Computed properties of LaGaAl (Amm2)

LaGaAl was derived from LaZnAl (Imm2) by replacing Zn by Ga.

Structure relaxed by r2SCAN in our DFT code. Relaxed separately: PBEsol (our DFT code).

Computing times, on virtual CPUs of a shared AMD EPYC server
Method | k-points | One run
r2SCAN (our DFT code) | 9×9×9 | 88 s on 1 CPU
PBEsol (our DFT code) | 9×9×9 | 70 s on 1 CPU
LAK (VASP) | 9×9×9 | not given
HSE06 (our DFT code) | 7×7×7 | 60 s on 6 CPUs
One run is the wall time to compute the 6-atom cell from scratch, at fixed geometry with those k-points, plus any analysis of its bands, orbitals and charges, which differs between methods.

To within 0.02 Å, the relaxed crystal has the higher symmetry P-6m2. In a test of crystals so near a higher symmetry, about one in twenty had stopped over 1 meV per atom short of its minimum. The plasma energy is the unscreened one, from the bands' slopes on the Fermi surface, which was sampled on a fine grid of its own, and not on the k-mesh. It is not the plasmon's energy, which is shifted by transitions between bands. Among metals that have been measured, Drude fits to optical data mostly come within 10% of such values for simple and noble metals. They are up to about 40% lower for transition metals and their compounds, and lower still for strongly correlated ones. The mean over directions is a root mean square. The resistivity is only the part that phonons cause in a perfect, ordered crystal, by the Boltzmann equation with harmonic phonons and no thermal expansion. In tests, half of 74 compounds measured 1.1 to 2 times r2SCAN's value, or 1.2 to 2.1 times PBEsol's, in part from their defects. A quarter measured more, carbides often several times as much, and a few about a third less than was computed. The mean over directions is the inverse of the mean conductivity, and is near a polycrystal's value.

data_LaGaAl
_symmetry_space_group_name_H-M 'Amm2'
_symmetry_Int_Tables_number 38
_cell_length_a 4.506
_cell_length_b 4.355
_cell_length_c 7.551
_cell_angle_alpha 90
_cell_angle_beta 90
_cell_angle_gamma 90
loop_
_atom_site_label
_atom_site_fract_x
_atom_site_fract_y
_atom_site_fract_z
Al1 0.5 0 0.7062
Ga1 0.5 0 0.3731
La1 0 0 0.0396

Formation energy (eV/atom): r2SCAN gives −0.696, PBEsol gives −0.596
Volume per atom (Å³): r2SCAN gives 24.70, PBEsol gives 23.77
Resistivity from phonons at 300 K (mean over directions), in μΩ cm: r2SCAN gives 42.6, PBEsol gives 42.9
Drude plasma energy (mean over directions), in eV: r2SCAN gives 3.77, PBEsol gives 3.69

It has no band gap in r2SCAN. It has none in HSE06 either.

At 0 K, r2SCAN finds no imaginary vibration in a supercell of 144 atoms.